Crystal record: LaBiO4 (C2/c)

The starting structure is a calculated one from the Open Quantum Materials Database.

We optimised the atoms and lattice with plane-wave r2SCAN in our DFT code, keeping the symmetry. We then ran the hybrid HSE06 (our DFT code) on the result.

Computing times, on virtual CPUs of a shared AMD EPYC server
Method | k-points | One run
r2SCAN (our DFT code) | 5×5×7 | 86 s on 1 CPU
M11-L (VASP) | 5×5×7 | not given
mBJ (VASP) | 5×5×7 | not given
HSE06 (our DFT code) | 3×3×4 | 79 s on 1 CPU
DD-r2SCANH (our DFT code) | 3×3×4 | 49 s on 2 CPUs
One run is the wall time to compute the 12-atom cell from scratch, at fixed geometry with those k-points, plus any analysis of its bands, orbitals and charges, which differs between methods. One run of DD-r2SCANH (our DFT code) leaves out the run for its permittivity.

Spin-orbit coupling is left out of the properties listed below, though the crystal holds Bi. For the thermal conductivity, force constants were fitted to randomly displaced supercells, with k-meshes of their own, for the phonons' Boltzmann equation with three-phonon, four-phonon and isotope scattering. The crystal is perfect, ordered and at its 0 K volume, and conduction and scattering by electrons are left out. With r2SCAN or PBEsol, half of about 90 measured crystals came within a fifth and nine in ten within a factor of 2, not counting the softest and most anharmonic, for which no value is given. Heat that tunnels between modes is added, by Wigner's formula.

data_LaBiO4
_symmetry_space_group_name_H-M 'C2/c'
_symmetry_Int_Tables_number 15
_cell_length_a 7.43
_cell_length_b 11.571
_cell_length_c 5.333
_cell_angle_alpha 90
_cell_angle_beta 128.93
_cell_angle_gamma 90
loop_
_atom_site_label
_atom_site_fract_x
_atom_site_fract_y
_atom_site_fract_z
O1 0.1589 0.2882 0.1624
O2 0.2696 0.0293 0.2781
La1 0 0.139 0.75
Bi1 0 0.405 0.25

At 0 K, r2SCAN finds no imaginary vibration at the zone centre.

Property | Method and value
Band gap (eV) | r2SCAN gives 1.45, HSE06 gives 2.45
Formation energy (eV/atom) | r2SCAN gives −2.156
Volume per atom (Å³) | r2SCAN gives 14.86
Mean lattice thermal conductivity at 300 K (W/(m K)) | r2SCAN gives 4.53

In r2SCAN the gap is indirect; the valence edge is mainly O p; the conduction edge is mainly O p and Bi s. In ABINIT, PBEsol gives a band gap of 0.87 eV (while in our DFT code it gives 0.96 eV). Local-orbital PBEsol in the program SIESTA disagrees on the band gap, giving 0.50 eV. The machine-learned potential PET-MAD-S 1.6+D3(BJ) has no result, as it relaxes the parent to another structure.